Crystal record: Tl2KVF6 (Fm-3m)

This crystal was derived from Rb2KScF6 (Fm-3m) by replacing Sc by V, then replacing Rb by Tl.

GPAW relaxed the cell in PBEsol, with GPAW's PBE PAW data sets, plane waves to 600 eV, Gaussian smearing of 0.1 eV. A copy was also relaxed with the machine-learned potential SevenNet-0.

Computing times, on virtual CPUs of a shared server
Method | k-points | One run
PBEsol (GPAW) | 6×6×6 | 1.9 min on 4 CPUs
r2SCAN (GPAW) | 6×6×6 | 3.3 min on 8 CPUs
SevenNet-0 | n/a | under 1 s on 1 CPU
One run is the wall time to compute the 10-atom cell from scratch, at fixed geometry with those k-points, plus any analysis of its bands, orbitals and charges, which differs between methods.

A machine-learned potential finds that this structure, once disturbed, distorts and gains at least 13 meV per atom. The density of states is a broadened average over interpolated bands, and can be 20% or more from the value at the Fermi level itself. PBEsol often misses the gap of magnetic compounds like this one. The spins were started parallel, and another order may lie lower. The k-mesh alone can make changes of about 3% in the density of states, so its trend here is hardly resolved.

The crystal is cubic (Fm-3m). Its primitive cell in POSCAR format:
Tl2KVF6
1.0
5.0898 1.7995 -3.1169
5.0898 1.7995 3.1169
5.0898 -3.5991 0
F K V Tl
6 1 1 2
Direct
0.7804 0.2196 0.2196
0.2196 0.2196 0.7804
0.2196 0.7804 0.7804
0.2196 0.7804 0.2196
0.7804 0.2196 0.7804
0.7804 0.7804 0.2196
0.5 0.5 0.5
0 0 0
0.75 0.75 0.75
0.25 0.25 0.25

Method | Formation energy (eV/atom) | Spin moment per atom (μB) | Volume per atom (Å³) | Density of states at E_F (states/eV per atom)
PBEsol | −2.368 | 0.20 | 17.13 | 0.74
SevenNet-0 | n/a | n/a | 18.40 | n/a

It has no band gap in PBEsol, and the states at the Fermi level are mainly V d.

At 0 K, SevenNet-0 finds it unstable, with imaginary vibration at the zone centre (down to 86i cm⁻¹).